Relaxed structures: SnSi3CGe3

In SnSi3CGe3, every Sn atom was replaced by Zr, Nb or Pb. Each began in the structure of SnSi3CGe3, and the atoms and the lattice relaxed within its symmetry.

ZrSi3CGe3 (R3m), unstable to distortion according to a learned potential, relaxed in PBE (GPAW):
{"group": "R3m", "cell": {"a": 7.057, "c": 10.596}, "sites": [["C", "3a", 0, 0, 0.2791], ["Ge", "9b", 0.1785, 0.357, 0.5571], ["Si", "9b", 0.0396, 0.5198, 0.996], ["Zr", "3a", 0, 0, 0.0617]]}

NbSi3CGe3 (R3m), relaxed in PBE (GPAW):
{"group": "R3m", "cell": {"a": 7.137, "c": 10.187}, "sites": [["C", "3a", 0, 0, 0.2764], ["Ge", "9b", 0.1804, 0.3609, 0.5616], ["Nb", "3a", 0, 0, 0.0586], ["Si", "9b", 0.0398, 0.5199, 0.9934]]}

PbSi3CGe3 (R3m), relaxed in PBE (GPAW):
{"group": "R3m", "cell": {"a": 7.694, "c": 9.709}, "sites": [["C", "3a", 0, 0, 0.2707], ["Ge", "9b", 0.027, 0.5135, 0.2422], ["Pb", "3a", 0, 0, 0.0228], ["Si", "9b", 0.0425, 0.5212, 0.9933]]}

PbSi3CGe3 (R3m), held on the lattice of SnSi3CGe3, relaxed in r2SCAN (VASP):
{"group": "R3m", "cell": {"a": 7.58, "c": 9.435}, "sites": [["C", "3a", 0, 0, 0.2702], ["Ge", "9b", 0.0267, 0.5134, 0.2434], ["Pb", "3a", 0, 0, 0.0195], ["Si", "9b", 0.04, 0.52, 0.9933]]}

PbSi3CGe3 (R3m), held on the lattice of SnSi3CGe3, relaxed in PBE (GPAW):
{"group": "R3m", "cell": {"a": 7.658, "c": 9.565}, "sites": [["C", "3a", 0, 0, 0.2696], ["Ge", "9b", 0.0284, 0.5142, 0.2434], ["Pb", "3a", 0, 0, 0.0204], ["Si", "9b", 0.043, 0.5215, 0.9933]]}
